Relaxed structures: PtSSe

Shear strain was applied to PtSSe between [1-100] and [0001]. The strain is the decrease of the right angle between them, in hundredths of a radian. Indices refer to the conventional cell of the ordered crystal (R-3m). Only the atoms relaxed in the strained cells.

PtSSe (R-3m), relaxed in LDA (VASP):
{"group": "R-3m", "cell": {"a": 3.618, "c": 30.091}, "sites": [["Pt", "6c", 0, 0, 0.074], ["S", "6c", 0, 0, 0.3683], ["Se", "6c", 0, 0, 0.2151]]}

PtSSe (R-3m), relaxed in HSE06+D3(BJ) (our DFT code):
{"group": "R-3m", "cell": {"a": 3.592, "c": 30.369}, "sites": [["Pt", "6c", 0, 0, 0.075], ["S", "6c", 0, 0, 0.3694], ["Se", "6c", 0, 0, 0.2146]]}

PtSSe (R-3m), +1.8% shear strain between [1-100] and [0001], relaxed in r2SCAN+D3(BJ) (our DFT code):
{"group": "C2/m", "cell": {"a": 6.276, "b": 3.623, "c": 10.846, "beta": 100.09}, "sites": [["Pt", "4i", 0.0717, 0, 0.2279], ["S", "4i", 0.1292, 0.5, 0.8845], ["Se", "4i", 0.2235, 0, 0.6462]]}

PtSSe (R-3m), +1.8% shear strain between [1-100] and [0001], relaxed in rVV10 (our DFT code):
{"group": "C2/m", "cell": {"a": 6.407, "b": 3.699, "c": 10.845, "beta": 100.32}, "sites": [["Pt", "4i", 0.0714, 0, 0.2281], ["S", "4i", 0.1301, 0.5, 0.8864], ["Se", "4i", 0.2229, 0, 0.6432]]}

PtSSe (R-3m), +1.8% shear strain between [1-100] and [0001], relaxed in HSE06+D3(BJ) (our DFT code):
{"group": "C2/m", "cell": {"a": 6.223, "b": 3.592, "c": 10.293, "beta": 100.59}, "sites": [["Pt", "4i", 0.0706, 0, 0.2249], ["S", "4i", 0.1318, 0.5, 0.8919], ["Se", "4i", 0.2227, 0, 0.6438]]}

PtSSe (R-3m), +3.6% shear strain between [1-100] and [0001], relaxed in r2SCAN+D3(BJ) (our DFT code):
{"group": "C2/m", "cell": {"a": 6.276, "b": 3.623, "c": 10.81, "beta": 99.09}, "sites": [["Pt", "4i", 0.0663, 0, 0.2276], ["S", "4i", 0.1313, 0.5, 0.8848], ["Se", "4i", 0.2328, 0, 0.6466]]}

PtSSe (R-3m), +3.6% shear strain between [1-100] and [0001], relaxed in rVV10 (our DFT code):
{"group": "C2/m", "cell": {"a": 6.408, "b": 3.699, "c": 10.808, "beta": 99.33}, "sites": [["Pt", "4i", 0.0657, 0, 0.228], ["S", "4i", 0.1326, 0.5, 0.8866], ["Se", "4i", 0.2326, 0, 0.6434]]}

PtSSe (R-3m), +3.6% shear strain between [1-100] and [0001], relaxed in HSE06+D3(BJ) (our DFT code):
{"group": "C2/m", "cell": {"a": 6.223, "b": 3.592, "c": 10.258, "beta": 99.6}, "sites": [["Pt", "4i", 0.0652, 0, 0.2246], ["S", "4i", 0.1339, 0.5, 0.8922], ["Se", "4i", 0.232, 0, 0.644]]}

PtSSe (R-3m), +5.4% shear strain between [1-100] and [0001], relaxed in r2SCAN+D3(BJ) (our DFT code):
{"group": "C2/m", "cell": {"a": 6.278, "b": 3.623, "c": 10.775, "beta": 98.09}, "sites": [["Pt", "4i", 0.0596, 0, 0.2271], ["S", "4i", 0.1346, 0.5, 0.8852], ["Se", "4i", 0.2434, 0, 0.647]]}

PtSSe (R-3m), +5.4% shear strain between [1-100] and [0001], relaxed in rVV10 (our DFT code):
{"group": "C2/m", "cell": {"a": 6.409, "b": 3.699, "c": 10.773, "beta": 98.33}, "sites": [["Pt", "4i", 0.0586, 0, 0.2278], ["S", "4i", 0.1361, 0.5, 0.8868], ["Se", "4i", 0.2436, 0, 0.6436]]}

PtSSe (R-3m), +5.4% shear strain between [1-100] and [0001], relaxed in LDA (VASP):
{"group": "C2/m", "cell": {"a": 6.269, "b": 3.618, "c": 10.136, "beta": 98.78}, "sites": [["Pt", "4i", 0.0573, 0, 0.2215], ["S", "4i", 0.1383, 0.5, 0.8955], ["Se", "4i", 0.2434, 0, 0.6456]]}

PtSSe (R-3m), +5.4% shear strain between [1-100] and [0001], relaxed in HSE06+D3(BJ) (our DFT code):
{"group": "C2/m", "cell": {"a": 6.224, "b": 3.592, "c": 10.223, "beta": 98.6}, "sites": [["Pt", "4i", 0.0585, 0, 0.2243], ["S", "4i", 0.1373, 0.5, 0.8925], ["Se", "4i", 0.2427, 0, 0.6444]]}
